Relaxed structures: CrAu2Pd

In CrAu2Pd, a fraction x of the Au atoms was replaced by Ni. Every composition used one cell of 8 atoms with 4 of these sites, and the atoms and the lattice relaxed.

CrAu2Pd (P4/mmm), spin-polarized, relaxed in BEEF-vdW (VASP):
{"group": "P4/mmm", "cell": {"a": 4.101, "c": 4.065}, "sites": [["Au", "2e", 0, 0.5, 0.5], ["Cr", "1a", 0, 0, 0], ["Pd", "1c", 0.5, 0.5, 0]]}

Cr2NiAu3Pd2 (Fmmm), spin-polarized, relaxed in BEEF-vdW (VASP):
{"group": "Fmmm", "cell": {"a": 7.955, "b": 7.963, "c": 8.147}, "sites": [["Au", "4a", 0, 0, 0], ["Au", "8e", 0.25, 0.25, 0], ["Cr", "8d", 0.25, 0, 0.25], ["Ni", "4b", 0, 0, 0.5], ["Pd", "8c", 0, 0.25, 0.25]]}

Cr2NiAu3Pd2 (Fmmm), spin-polarized, relaxed in r2SCAN (our DFT code):
{"group": "Fmmm", "cell": {"a": 7.821, "b": 7.823, "c": 8.011}, "sites": [["Au", "4a", 0, 0, 0], ["Au", "8e", 0.25, 0.25, 0], ["Cr", "8c", 0, 0.25, 0.25], ["Ni", "4b", 0, 0, 0.5], ["Pd", "8d", 0.25, 0, 0.25]]}

CrNiAuPd (Pmmm), spin-polarized, relaxed in PBEsol (our DFT code):
{"group": "Pmmm", "cell": {"a": 3.748, "b": 3.77, "c": 3.895}, "sites": [["Au", "1d", 0.5, 0, 0.5], ["Cr", "1a", 0, 0, 0], ["Ni", "1g", 0, 0.5, 0.5], ["Pd", "1f", 0.5, 0.5, 0]]}

CrNiAuPd (Pmmm), spin-polarized, relaxed in BEEF-vdW (VASP):
{"group": "Pmmm", "cell": {"a": 3.845, "b": 3.877, "c": 4.016}, "sites": [["Au", "1d", 0.5, 0, 0.5], ["Cr", "1a", 0, 0, 0], ["Ni", "1g", 0, 0.5, 0.5], ["Pd", "1f", 0.5, 0.5, 0]]}

CrNiAuPd (Pmmm), spin-polarized, relaxed in r2SCAN (our DFT code):
{"group": "Pmmm", "cell": {"a": 3.768, "b": 3.841, "c": 3.949}, "sites": [["Au", "1d", 0.5, 0, 0.5], ["Cr", "1a", 0, 0, 0], ["Ni", "1g", 0, 0.5, 0.5], ["Pd", "1f", 0.5, 0.5, 0]]}

Cr2Ni3AuPd2 (Fmmm), spin-polarized, relaxed in BEEF-vdW (VASP):
{"group": "Fmmm", "cell": {"a": 7.555, "b": 7.632, "c": 7.735}, "sites": [["Au", "4a", 0, 0, 0], ["Cr", "8d", 0.25, 0, 0.25], ["Ni", "4b", 0, 0, 0.5], ["Ni", "8e", 0.25, 0.25, 0], ["Pd", "8c", 0, 0.25, 0.25]]}

Cr2Ni3AuPd2 (Fmmm), spin-polarized, relaxed in r2SCAN (our DFT code):
{"group": "Fmmm", "cell": {"a": 7.428, "b": 7.55, "c": 7.644}, "sites": [["Au", "4a", 0, 0, 0], ["Cr", "8d", 0.25, 0, 0.25], ["Ni", "4b", 0, 0, 0.5], ["Ni", "8e", 0.25, 0.25, 0], ["Pd", "8c", 0, 0.25, 0.25]]}

CrNi2Pd (P4/mmm), spin-polarized, relaxed in PBEsol (our DFT code):
{"group": "P4/mmm", "cell": {"a": 3.64, "c": 3.586}, "sites": [["Cr", "1a", 0, 0, 0], ["Ni", "2e", 0, 0.5, 0.5], ["Pd", "1c", 0.5, 0.5, 0]]}

CrNi2Pd (P4/mmm), spin-polarized, relaxed in BEEF-vdW (VASP):
{"group": "P4/mmm", "cell": {"a": 3.722, "c": 3.674}, "sites": [["Cr", "1a", 0, 0, 0], ["Ni", "2e", 0, 0.5, 0.5], ["Pd", "1c", 0.5, 0.5, 0]]}
